Relaxed structures: MnAl

In MnAl, one Mn atom in 16 was replaced by Mg, Zn or Bi. All runs used one cell of 32 atoms, in which the atoms and the lattice relaxed.

Mg substituting for Mn in MnAl (Pm-3m), 1 in 16, spin-polarized, relaxed in r2SCAN:
{"group": "Fm-3m", "cell": {"a": 12.174}, "sites": [["Al", "32f", 0.1248, 0.1248, 0.3752], ["Al", "32f", 0.1291, 0.1291, 0.1291], ["Mg", "4a", 0, 0, 0], ["Mn", "4b", 0, 0, 0.5], ["Mn", "8c", 0.25, 0.25, 0.25], ["Mn", "24d", 0, 0.25, 0.25], ["Mn", "24e", 0, 0, 0.2488]]}

Mg substituting for Mn in MnAl (Pm-3m), 1 in 16, spin-polarized, relaxed in PBEsol:
{"group": "Fm-3m", "cell": {"a": 11.739}, "sites": [["Al", "32f", 0.1273, 0.1273, 0.3727], ["Al", "32f", 0.1313, 0.1313, 0.1313], ["Mg", "4a", 0, 0, 0], ["Mn", "4b", 0, 0, 0.5], ["Mn", "8c", 0.25, 0.25, 0.25], ["Mn", "24d", 0, 0.25, 0.25], ["Mn", "24e", 0, 0, 0.2515]]}

Mg substituting for Mn in MnAl (Pm-3m), 1 in 16, spin-polarized, relaxed in r2SCAN+rVV10:
{"group": "Fm-3m", "cell": {"a": 12.141}, "sites": [["Al", "32f", 0.1248, 0.1248, 0.3752], ["Al", "32f", 0.1291, 0.1291, 0.1291], ["Mg", "4a", 0, 0, 0], ["Mn", "4b", 0, 0, 0.5], ["Mn", "8c", 0.25, 0.25, 0.25], ["Mn", "24d", 0, 0.25, 0.25], ["Mn", "24e", 0, 0, 0.2489]]}

Mg substituting for Mn in MnAl (Pm-3m), 1 in 16, spin-polarized, relaxed in HSE06:
{"group": "Fm-3m", "cell": {"a": 12.441}, "sites": [["Al", "32f", 0.1257, 0.1257, 0.3743], ["Al", "32f", 0.1287, 0.1287, 0.1287], ["Mg", "4a", 0, 0, 0], ["Mn", "4b", 0, 0, 0.5], ["Mn", "8c", 0.25, 0.25, 0.25], ["Mn", "24d", 0, 0.25, 0.25], ["Mn", "24e", 0, 0, 0.2472]]}

Zn substituting for Mn in MnAl (Pm-3m), 1 in 16, spin-polarized, relaxed in r2SCAN:
{"group": "Fm-3m", "cell": {"a": 12.12}, "sites": [["Al", "32f", 0.1249, 0.1249, 0.3751], ["Al", "32f", 0.1264, 0.1264, 0.1264], ["Mn", "4b", 0, 0, 0.5], ["Mn", "8c", 0.25, 0.25, 0.25], ["Mn", "24d", 0, 0.25, 0.25], ["Mn", "24e", 0, 0, 0.2502], ["Zn", "4a", 0, 0, 0]]}

Zn substituting for Mn in MnAl (Pm-3m), 1 in 16, spin-polarized, relaxed in PBEsol:
{"group": "Fm-3m", "cell": {"a": 11.684}, "sites": [["Al", "32f", 0.126, 0.126, 0.374], ["Al", "32f", 0.1281, 0.1281, 0.1281], ["Mn", "4b", 0, 0, 0.5], ["Mn", "8c", 0.25, 0.25, 0.25], ["Mn", "24d", 0, 0.25, 0.25], ["Mn", "24e", 0, 0, 0.2515], ["Zn", "4a", 0, 0, 0]]}

Zn substituting for Mn in MnAl (Pm-3m), 1 in 16, spin-polarized, relaxed in r2SCAN+rVV10:
{"group": "Fm-3m", "cell": {"a": 12.087}, "sites": [["Al", "32f", 0.1249, 0.1249, 0.3751], ["Al", "32f", 0.1263, 0.1263, 0.1263], ["Mn", "4b", 0, 0, 0.5], ["Mn", "8c", 0.25, 0.25, 0.25], ["Mn", "24d", 0, 0.25, 0.25], ["Mn", "24e", 0, 0, 0.2503], ["Zn", "4a", 0, 0, 0]]}

Zn substituting for Mn in MnAl (Pm-3m), 1 in 16, spin-polarized, relaxed in HSE06:
{"group": "Fm-3m", "cell": {"a": 12.391}, "sites": [["Al", "32f", 0.1258, 0.1258, 0.3742], ["Al", "32f", 0.1264, 0.1264, 0.1264], ["Mn", "4b", 0, 0, 0.5], ["Mn", "8c", 0.25, 0.25, 0.25], ["Mn", "24d", 0, 0.25, 0.25], ["Mn", "24e", 0, 0, 0.2481], ["Zn", "4a", 0, 0, 0]]}

Bi substituting for Mn in MnAl (Pm-3m), 1 in 16, spin-polarized, relaxed in r2SCAN:
{"group": "Fm-3m", "cell": {"a": 12.284}, "sites": [["Al", "32f", 0.1249, 0.1249, 0.3751], ["Al", "32f", 0.1334, 0.1334, 0.1334], ["Bi", "4a", 0, 0, 0], ["Mn", "4b", 0, 0, 0.5], ["Mn", "8c", 0.25, 0.25, 0.25], ["Mn", "24d", 0, 0.25, 0.25], ["Mn", "24e", 0, 0, 0.2515]]}

Bi substituting for Mn in MnAl (Pm-3m), 1 in 16, spin-polarized, relaxed in PBEsol:
{"group": "Fm-3m", "cell": {"a": 11.842}, "sites": [["Al", "32f", 0.1286, 0.1286, 0.3714], ["Al", "32f", 0.1362, 0.1362, 0.1362], ["Bi", "4a", 0, 0, 0], ["Mn", "4b", 0, 0, 0.5], ["Mn", "8c", 0.25, 0.25, 0.25], ["Mn", "24d", 0, 0.25, 0.25], ["Mn", "24e", 0, 0, 0.253]]}

Bi substituting for Mn in MnAl (Pm-3m), 1 in 16, spin-polarized, relaxed in r2SCAN+rVV10:
{"group": "Fm-3m", "cell": {"a": 12.246}, "sites": [["Al", "32f", 0.1249, 0.1249, 0.3751], ["Al", "32f", 0.1334, 0.1334, 0.1334], ["Bi", "4a", 0, 0, 0], ["Mn", "4b", 0, 0, 0.5], ["Mn", "8c", 0.25, 0.25, 0.25], ["Mn", "24d", 0, 0.25, 0.25], ["Mn", "24e", 0, 0, 0.2514]]}

Bi substituting for Mn in MnAl (Pm-3m), 1 in 16, spin-polarized, relaxed in HSE06:
{"group": "Fm-3m", "cell": {"a": 12.557}, "sites": [["Al", "32f", 0.1268, 0.1268, 0.3732], ["Al", "32f", 0.1332, 0.1332, 0.1332], ["Bi", "4a", 0, 0, 0], ["Mn", "4b", 0, 0, 0.5], ["Mn", "8c", 0.25, 0.25, 0.25], ["Mn", "24d", 0, 0.25, 0.25], ["Mn", "24e", 0, 0, 0.2496]]}
